BaCdPb2 (Amm2)

BaCdPb2 was built from CaCdSn2 (Amm2; itself made from CaSn by substitution) by replacing Ca by Ba, then replacing Sn by Pb.

How was it computed?
The geometry is from PBEsol (VASP, 450 eV cutoff) under symmetry constraints. Values from the machine-learned potential SevenNet-0 follow a separate relaxation.

Computing times, on virtual CPUs of a shared server
Method | k-points | One run
PBEsol (VASP) | 8×8×8 | 2.7 min on 1 CPU
LAK (VASP) | 8×8×8 | 6.4 min on 2 CPUs
SevenNet-0 | n/a | under 1 s on 1 CPU
One run is the wall time to compute the 4-atom cell from scratch, at fixed geometry with those k-points, plus any analysis of its bands, orbitals and charges, which differs between methods.

A machine-learned potential finds that this structure, once disturbed, distorts and gains at least 111 meV per atom. The density of states is a broadened average over interpolated bands, and can be 20% or more from the value at the Fermi level itself. The Fermi velocity is from interpolated bands, which at times puts it 10 to 20% too low.

Where are the atoms?
Orthorhombic, Amm2 (No. 38), with a = 4.632 Å, b = 4.651 Å, c = 13.123 Å
Ba 2a (0, 0, 0.1415)
Cd 2b (1/2, 0, 0.8972)
Pb 2b (1/2, 0, 0.5606), 2a (0, 0, 0.4006)

What is known of its stability?
At 0 K, local-orbital PBEsol in the program CP2K finds no imaginary vibration at the zone centre, though SevenNet-0 finds almost no stiffness against one strain.

What does the calculation predict?
Property | PBEsol | SevenNet-0
Formation energy (eV/atom) | −0.201 | −0.284
Volume per atom (Å³) | 35.34 | 37.33
Density of states at E_F (states/eV per atom) | 0.42 | n/a
Highest phonon at Γ (cm⁻¹) | n/a | 104
Mean Fermi velocity (10⁵ m/s) | 5.8 | n/a

It has no band gap in PBEsol.